Relaxed structures: ZrSSe

In ZrSSe, every Zr atom was replaced by Ti, Mo or Hf. Each began in the structure of ZrSSe, and the atoms and the lattice relaxed within its symmetry.

ZrSSe (Pnma), relaxed in r2SCAN:
{"group": "Pnma", "cell": {"a": 9.831, "b": 3.934, "c": 6.799}, "sites": [["S", "4c", 0.1117, 0.75, 0.8814], ["Se", "4c", 0.1126, 0.75, 0.3804], ["Zr", "4c", 0.1785, 0.25, 0.1249]]}

ZrSSe (Pnma), relaxed in PBEsol:
{"group": "Pnma", "cell": {"a": 9.71, "b": 3.847, "c": 6.717}, "sites": [["S", "4c", 0.1102, 0.75, 0.8792], ["Se", "4c", 0.1083, 0.75, 0.3842], ["Zr", "4c", 0.179, 0.25, 0.1247]]}

TiSSe (Pnma), relaxed in r2SCAN:
{"group": "Pnma", "cell": {"a": 11.9, "b": 3.51, "c": 6.288}, "sites": [["S", "4c", 0.1415, 0.75, 0.8831], ["Se", "4c", 0.12, 0.75, 0.3652], ["Ti", "4c", 0.2124, 0.25, 0.1128]]}

TiSSe (Pnma), relaxed in PBEsol:
{"group": "Pnma", "cell": {"a": 11.33, "b": 3.466, "c": 6.114}, "sites": [["S", "4c", 0.1333, 0.75, 0.8819], ["Se", "4c", 0.112, 0.75, 0.3683], ["Ti", "4c", 0.2109, 0.25, 0.115]]}

TiSSe (Pnma), relaxed in HSE06:
{"group": "Pnma", "cell": {"a": 12.762, "b": 3.49, "c": 6.275}, "sites": [["S", "4c", 0.1497, 0.75, 0.8827], ["Se", "4c", 0.1289, 0.75, 0.363], ["Ti", "4c", 0.215, 0.25, 0.1138]]}

MoSSe (Pnma), unstable to distortion according to a learned potential, relaxed in r2SCAN:
{"group": "Pnma", "cell": {"a": 9.224, "b": 3.387, "c": 6.804}, "sites": [["Mo", "4c", 0.1816, 0.25, 0.1284], ["S", "4c", 0.1115, 0.75, 0.8832], ["Se", "4c", 0.1092, 0.75, 0.3878]]}

MoSSe (Pnma), unstable to distortion according to a learned potential, relaxed in PBEsol:
{"group": "Pnma", "cell": {"a": 8.987, "b": 3.314, "c": 6.809}, "sites": [["Mo", "4c", 0.1813, 0.25, 0.1305], ["S", "4c", 0.1108, 0.75, 0.8838], ["Se", "4c", 0.1054, 0.75, 0.3909]]}

MoSSe (Pnma), unstable to distortion according to a learned potential, relaxed in HSE06:
{"group": "Pnma", "cell": {"a": 9.077, "b": 3.313, "c": 6.82}, "sites": [["Mo", "4c", 0.1802, 0.25, 0.1291], ["S", "4c", 0.1108, 0.75, 0.8832], ["Se", "4c", 0.108, 0.75, 0.3908]]}

HfSSe (Pnma), relaxed in r2SCAN:
{"group": "Pnma", "cell": {"a": 9.767, "b": 3.898, "c": 6.77}, "sites": [["Hf", "4c", 0.1766, 0.25, 0.1249], ["S", "4c", 0.111, 0.75, 0.8815], ["Se", "4c", 0.1142, 0.75, 0.38]]}

HfSSe (Pnma), relaxed in PBEsol:
{"group": "Pnma", "cell": {"a": 9.655, "b": 3.825, "c": 6.704}, "sites": [["Hf", "4c", 0.1776, 0.25, 0.1249], ["S", "4c", 0.11, 0.75, 0.8797], ["Se", "4c", 0.1099, 0.75, 0.3832]]}

HfSSe (Pnma), relaxed in HSE06:
{"group": "Pnma", "cell": {"a": 9.727, "b": 3.901, "c": 6.77}, "sites": [["Hf", "4c", 0.1764, 0.25, 0.125], ["S", "4c", 0.1108, 0.75, 0.8818], ["Se", "4c", 0.1133, 0.75, 0.3798]]}

MoSSe (Pnma), held on the lattice of ZrSSe, relaxed in r2SCAN:
{"group": "Pnma", "cell": {"a": 9.83, "b": 3.934, "c": 6.801}, "sites": [["Mo", "4c", 0.1908, 0.25, 0.1305], ["S", "4c", 0.1283, 0.75, 0.8934], ["Se", "4c", 0.1224, 0.75, 0.3681]]}

MoSSe (Pnma), held on the lattice of ZrSSe, relaxed in PBEsol:
{"group": "Pnma", "cell": {"a": 9.706, "b": 3.848, "c": 6.72}, "sites": [["Mo", "4c", 0.1896, 0.25, 0.1312], ["S", "4c", 0.1261, 0.75, 0.8942], ["Se", "4c", 0.1195, 0.75, 0.3712]]}

MoSSe (Pnma), held on the lattice of ZrSSe, relaxed in HSE06:
{"group": "Pnma", "cell": {"a": 9.764, "b": 3.921, "c": 6.778}, "sites": [["Mo", "4c", 0.1848, 0.25, 0.1286], ["S", "4c", 0.1262, 0.75, 0.8916], ["Se", "4c", 0.1266, 0.75, 0.3748]]}
